Relaxed structures: La2O3

Biaxial strain was applied to La2O3 in the (0001) plane. Positive strain is tensile. The atoms and the rest of the lattice relaxed, so that the only stress is the imposed one.

La2O3 (P6/mmm), relaxed in PBEsol (VASP):
{"group": "P6/mmm", "cell": {"a": 6.299, "c": 3.251}, "sites": [["La", "2d", "1/3", "2/3", 0.5], ["O", "3f", 0, 0.5, 0]]}

La2O3 (P6/mmm), relaxed in PBE (CP2K):
{"group": "P6/mmm", "cell": {"a": 6.387, "c": 3.303}, "sites": [["La", "2d", "1/3", "2/3", 0.5], ["O", "3f", 0, 0.5, 0]]}

La2O3 (P6/mmm), -2% biaxial strain in the (0001) plane, relaxed in PBEsol (VASP):
{"group": "P6/mmm", "cell": {"a": 6.173, "c": 3.278}, "sites": [["La", "2d", "1/3", "2/3", 0.5], ["O", "3f", 0, 0.5, 0]]}

La2O3 (P6/mmm), -2% biaxial strain in the (0001) plane, relaxed in r2SCAN (VASP):
{"group": "P6/mmm", "cell": {"a": 6.218, "c": 3.3}, "sites": [["La", "2d", "1/3", "2/3", 0.5], ["O", "3f", 0, 0.5, 0]]}

La2O3 (P6/mmm), -2% biaxial strain in the (0001) plane, relaxed in PBE (CP2K):
{"group": "P6/mmm", "cell": {"a": 6.26, "c": 3.325}, "sites": [["La", "2d", "1/3", "2/3", 0.5], ["O", "3f", 0, 0.5, 0]]}

La2O3 (P6/mmm), -1% biaxial strain in the (0001) plane, relaxed in PBEsol (VASP):
{"group": "P6/mmm", "cell": {"a": 6.236, "c": 3.264}, "sites": [["La", "2d", "1/3", "2/3", 0.5], ["O", "3f", 0, 0.5, 0]]}

La2O3 (P6/mmm), -1% biaxial strain in the (0001) plane, relaxed in r2SCAN (VASP):
{"group": "P6/mmm", "cell": {"a": 6.282, "c": 3.287}, "sites": [["La", "2d", "1/3", "2/3", 0.5], ["O", "3f", 0, 0.5, 0]]}

La2O3 (P6/mmm), -1% biaxial strain in the (0001) plane, relaxed in PBE (CP2K):
{"group": "P6/mmm", "cell": {"a": 6.324, "c": 3.314}, "sites": [["La", "2d", "1/3", "2/3", 0.5], ["O", "3f", 0, 0.5, 0]]}

La2O3 (P6/mmm), +1% biaxial strain in the (0001) plane, relaxed in PBEsol (VASP):
{"group": "P6/mmm", "cell": {"a": 6.362, "c": 3.238}, "sites": [["La", "2d", "1/3", "2/3", 0.5], ["O", "3f", 0, 0.5, 0]]}

La2O3 (P6/mmm), +1% biaxial strain in the (0001) plane, relaxed in r2SCAN (VASP):
{"group": "P6/mmm", "cell": {"a": 6.409, "c": 3.263}, "sites": [["La", "2d", "1/3", "2/3", 0.5], ["O", "3f", 0, 0.5, 0]]}

La2O3 (P6/mmm), +1% biaxial strain in the (0001) plane, relaxed in PBE (CP2K):
{"group": "P6/mmm", "cell": {"a": 6.451, "c": 3.292}, "sites": [["La", "2d", "1/3", "2/3", 0.5], ["O", "3f", 0, 0.5, 0]]}

La2O3 (P6/mmm), +2% biaxial strain in the (0001) plane, relaxed in PBEsol (VASP):
{"group": "P6/mmm", "cell": {"a": 6.425, "c": 3.226}, "sites": [["La", "2d", "1/3", "2/3", 0.5], ["O", "3f", 0, 0.5, 0]]}

La2O3 (P6/mmm), +2% biaxial strain in the (0001) plane, relaxed in r2SCAN (VASP):
{"group": "P6/mmm", "cell": {"a": 6.472, "c": 3.253}, "sites": [["La", "2d", "1/3", "2/3", 0.5], ["O", "3f", 0, 0.5, 0]]}

La2O3 (P6/mmm), +2% biaxial strain in the (0001) plane, relaxed in PBE (CP2K):
{"group": "P6/mmm", "cell": {"a": 6.515, "c": 3.283}, "sites": [["La", "2d", "1/3", "2/3", 0.5], ["O", "3f", 0, 0.5, 0]]}

La2O3 (P6/mmm), +2% biaxial strain in the (0001) plane, other dimensions held, relaxed in PBEsol (VASP):
{"group": "P6/mmm", "cell": {"a": 6.425, "c": 3.251}, "sites": [["La", "2d", "1/3", "2/3", 0.5], ["O", "3f", 0, 0.5, 0]]}

La2O3 (P6/mmm), +2% biaxial strain in the (0001) plane, other dimensions held, relaxed in r2SCAN (VASP):
{"group": "P6/mmm", "cell": {"a": 6.472, "c": 3.275}, "sites": [["La", "2d", "1/3", "2/3", 0.5], ["O", "3f", 0, 0.5, 0]]}

La2O3 (P6/mmm), +2% biaxial strain in the (0001) plane, other dimensions held, relaxed in PBE (CP2K):
{"group": "P6/mmm", "cell": {"a": 6.515, "c": 3.303}, "sites": [["La", "2d", "1/3", "2/3", 0.5], ["O", "3f", 0, 0.5, 0]]}
